Crystal record: Sc3Ir3Rh3AlGa2 (Imm2)

Sc3Ir3Rh3AlGa2 was derived from ScIrCoGa (F-43m) by replacing Co by Rh, then replacing 33.3% of the Ga by Al in an ordered pattern.

Method
The DFT code relaxed the cell in r2SCAN, with the DFT code's soft PAW datasets, plane waves to 500 eV, Gaussian smearing of 0.1 eV. A copy was also relaxed with the hybrid HSE06, PBEsol and the machine-learned potential MACE-MPA-0.

Computing times, on virtual CPUs of a shared AMD EPYC server
Method | k-points | One run
r2SCAN | 7×7×7 | 2.6 min on 1 CPU
PBEsol | 7×7×7 | 84 s on 1 CPU
r2SCAN+SOC | 7×7×7 | 2.4 min on 4 CPUs
HSE06 | 7×7×7 | 84 s on 12 CPUs
MACE-MPA-0 | n/a | under 1 s on 1 CPU
One run is the wall time to compute the 12-atom cell from scratch, at fixed geometry with those k-points, plus any analysis of its bands, orbitals and charges, which differs between methods.

HSE06 tends to make a metal's bands too wide and its moments too large, so a GGA is often nearer to measurement. The density of states is a broadened average over interpolated bands, and can be 20% or more from the value at the Fermi level itself.

Properties
Property | r2SCAN | HSE06 | PBEsol | MACE-MPA-0
Formation energy (eV/atom) | −1.027 | −1.184 | −0.941 | −0.934
Volume per atom (Å³) | 14.89 | 14.81 | 14.66 | 15.22
Bulk modulus (GPa) | n/a | n/a | 198 | 190
Density of states within 0.4 eV of E_F (states/eV per atom) | 0.22 | 0.13 | 0.24 | n/a
Shear modulus (GPa) | n/a | n/a | 96 | 77
Debye temperature from elasticity (K) | n/a | n/a | 398 | 360

It has no band gap in r2SCAN. It has none in HSE06 either.

Stability
At 0 K, r2SCAN finds no imaginary vibration at the zone centre.

Structure
data_Sc3Ir3Rh3AlGa2
_symmetry_space_group_name_H-M 'Imm2'
_symmetry_Int_Tables_number 44
_cell_length_a 4.384
_cell_length_b 13.153
_cell_length_c 6.195
_cell_angle_alpha 90
_cell_angle_beta 90
_cell_angle_gamma 90
loop_
_atom_site_label
_atom_site_fract_x
_atom_site_fract_y
_atom_site_fract_z
Sc1 0 0.168 0.0002
Sc2 0.5 0 0.4996
Rh1 0 0.3344 0.7485
Rh2 0 0 0.7528
Al1 0 0.5 0.4998
Ga1 0 0.1662 0.5001
Ir1 0 0.3347 0.2519
Ir2 0 0 0.2464